Relaxed structures: SiS2

In SiS2, one Si atom in 12 was replaced by B or Al. All runs used one cell of 36 atoms, in which the atoms and the lattice relaxed.

B substituting for Si in SiS2 (P21/c), 1 in 12, spin-polarized, relaxed in PBE+D3(BJ):
36
Lattice="-0.0059 7.2962 5.9774 7.6235 5.7909 0.0076 -7.6228 4.2934 -5.9469" pbc="T T T"
Si -1.113 9.498 -5.251
S 0.788 10.246 -4.566
S -4.416 7.463 -4.548
S -1.226 7.474 -4.527
S 2.821 5.379 -1.546
S -6.6 8.339 -1.511
S 1.025 8.288 -1.539
S -4.846 11.224 -1.516
S 2.773 11.223 -1.523
S -0.833 5.486 -1.369
S 4.656 8.422 -1.355
S -0.85 11.3 -1.358
S -2.947 8.411 -1.345
Si 1.061 6.294 -0.755
Si 2.861 3.407 -0.689
Si -4.827 9.232 -0.723
Si 2.766 9.23 -0.741
Si 1.014 12.129 -0.721
Si -1.012 5.258 0.755
Si -2.757 8.188 0.781
Si 4.826 8.171 0.766
Si -1.096 11.145 0.776
B -2.806 13.893 0.77
S 0.883 6.058 1.369
S -4.648 8.995 1.396
S 2.944 8.998 1.386
S 0.817 11.933 1.399
S 4.786 6.164 1.53
S -2.827 12.118 1.493
S -2.757 6.189 1.558
S -1.033 9.149 1.579
S 6.588 9.061 1.572
S 1.048 9.829 4.543
S -0.877 7.043 4.562
S 4.713 9.806 4.785
Si 1.01 7.808 5.25
